Relaxed structures: GaAlAsSb

Shear strain was applied to GaAlAsSb between [1-100] and [11-20]. The strain is the decrease of the right angle between them, in hundredths of a radian. Indices refer to the conventional cell of the ordered crystal (R3m). Only the atoms relaxed in the strained cells.

GaAlAsSb (R3m), +1.5% shear strain between [1-100] and [11-20], relaxed in PBEsol (VASP):
4
Lattice="3.5971 -2.0587 0 -0.0313 -4.1716 0 -1.1886 2.0768 -6.8259" pbc="T T T"
Sb 1.189 -2.071 -5.971
Al 1.189 -2.081 -3.302
As 0 0.005 -2.566
Ga 0 -0.007 -0.107

GaAlAsSb (R3m), +3% shear strain between [1-100] and [11-20], relaxed in PBEsol (VASP):
4
Lattice="3.5815 -2.0316 0 -0.0626 -4.1716 0 -1.173 2.0678 -6.8259" pbc="T T T"
Sb 1.172 -2.057 -5.971
Al 1.174 -2.076 -3.302
As 0 0.01 -2.566
Ga 0 -0.013 -0.107

GaAlAsSb (R3m), +4.5% shear strain between [1-100] and [11-20], relaxed in PBEsol (VASP):
4
Lattice="3.5658 -2.0045 0 -0.0939 -4.1716 0 -1.1573 2.0587 -6.8259" pbc="T T T"
Sb 1.156 -2.042 -5.97
Al 1.158 -2.07 -3.302
As 0 0.015 -2.566
Ga 0 -0.02 -0.107
